Li2IrSb (F-43m)

Li2IrSb was derived from Li2PtSb (F-43m) by replacing Pt by Ir.

The geometry is from r2SCAN (our DFT code, 500 eV cutoff) under symmetry constraints. Values from the hybrid HSE06 (our DFT code) follow a separate relaxation.

Computing times, on virtual CPUs of a shared AMD EPYC server
Method | k-points | One run
r2SCAN (our DFT code) | 10×10×10 | 20 s on 1 CPU
r2SCAN-L (VASP) | 10×10×10 | not given
SCAN (GPAW) | 10×10×10 | not given
HSEsol (our DFT code) | 8×8×8 | 64 s on 2 CPUs
HSE06 (our DFT code) | 8×8×8 | 68 s on 2 CPUs
One run is the wall time to compute the 4-atom cell from scratch, at fixed geometry with those k-points, plus any analysis of its bands, orbitals and charges, which differs between methods.

The plasma energy is the unscreened one, from the bands' slopes on the Fermi surface, which was sampled on a fine grid of its own, and not on the k-mesh. It is not the plasmon's energy, which is shifted by transitions between bands. Among metals that have been measured, Drude fits to optical data mostly come within 10% of such values for simple and noble metals. They are up to about 40% lower for transition metals and their compounds, and lower still for strongly correlated ones. Spin-orbit coupling can matter with Ir: in tests on metals with 5d elements, it lowered the plasma energy by 5% typically and 17% at most. The resistivity is only the part that phonons cause in a perfect, ordered crystal, by the Boltzmann equation with harmonic phonons and no thermal expansion. In tests, half of 74 compounds measured 1.1 to 2 times r2SCAN's value, or 1.2 to 2.1 times PBEsol's, in part from their defects. A quarter measured more, carbides often several times as much, and a few about a third less than was computed. Spin-orbit coupling is left out, and can matter with Ir: in tests with Ta, W, Re, Ir and Pt, leaving it out put the resistivity 4 to 36% low. HSE06 tends to make a metal's bands too wide and its moments too large, so a GGA is often nearer to measurement.

The crystal is cubic (F-43m). Its primitive cell in JSON:
{"lattice_angstrom": [[0.0, 3.1089, 3.1089], [3.1089, 0.0, 3.1089], [3.1089, 3.1089, 0.0]], "species": ["Li", "Li", "Sb", "Ir"], "fractional": [[0.0, 0.0, 0.0], [0.75, 0.75, 0.75], [0.25, 0.25, 0.25], [0.5, 0.5, 0.5]]}

Method | Formation energy (eV/atom) | Volume per atom (Å³) | Resistivity from phonons at 300 K (mean over directions), in μΩ cm | Drude plasma energy (mean over directions), in eV
r2SCAN | −0.480 | 15.02 | 18.2 | 6.46
HSE06 | −0.503 | 14.82 | n/a | n/a

It has no band gap in r2SCAN, and the states at the Fermi level are mainly Ir d and Sb p. It has none in HSEsol or HSE06 either. Local-orbital rev-vdW-DF2 in the program CP2K disagrees on the formation energy, giving −0.285 eV/atom.

At 0 K, r2SCAN finds no imaginary vibration in a supercell of 256 atoms.